Computed properties of HfWAg (P4/nmm)

HfWAg was derived from HfTaAg (P4/nmm) by replacing Ta by W.

r2SCAN: meta-GGA DFT (our DFT code), gave the structure
HSE06: hybrid DFT (our DFT code), relaxed for itself
PBEsol: plane-wave DFT (our DFT code), relaxed for itself
PET-OMAD-S: machine-learned potential, relaxed for itself

Computing times, on virtual CPUs of a shared AMD EPYC server
Method | k-points | One run
r2SCAN (our DFT code) | 12×12×4 | 55 s on 1 CPU
r2SCAN (GPAW) | 12×12×4 | not given
PBEsol (our DFT code) | 12×12×4 | 41 s on 1 CPU
r2SCAN-L (VASP) | 12×12×4 | not given
r2SCAN+SOC (our DFT code) | 12×12×4 | 66 s on 2 CPUs
HSE06 (our DFT code) | 10×10×3 | 42 s on 6 CPUs
PET-OMAD-S | n/a | under 1 s on 1 CPU
One run is the wall time to compute the 6-atom cell from scratch, at fixed geometry with those k-points, plus any analysis of its bands, orbitals and charges, which differs between methods.

HSE06 tends to make a metal's bands too wide and its moments too large, so a GGA is often nearer to measurement. The density of states is a broadened average over interpolated bands, and can be 20% or more from the value at the Fermi level itself.

Property | r2SCAN | HSE06 | PBEsol | PET-OMAD-S
Formation energy (eV/atom) | −0.032 | −0.012 | −0.059 | −0.060
Volume per atom (Å³) | 17.87 | 17.96 | 17.49 | 17.50
Bulk modulus (GPa) | n/a | n/a | 177 | 163
Density of states at E_F (states/eV per atom) | 0.43 | 0.35 | 0.46 | n/a
Shear modulus (GPa) | n/a | n/a | 75 | 66
Debye temperature from elasticity (K) | n/a | n/a | 289 | 270
Highest phonon at Γ (cm⁻¹) | n/a | 218 | 210 | 208

It has no band gap in r2SCAN. It has none in HSE06 either.

At 0 K, PBEsol finds no imaginary vibration at the zone centre.

Tetragonal, P4/nmm (No. 129, origin choice 1), with a = 3.301 Å, c = 9.843 Å
Ag 2c (0, 1/2, 0.079)
Hf 2c (1/2, 0, 0.253)
W 2c (0, 1/2, 0.425)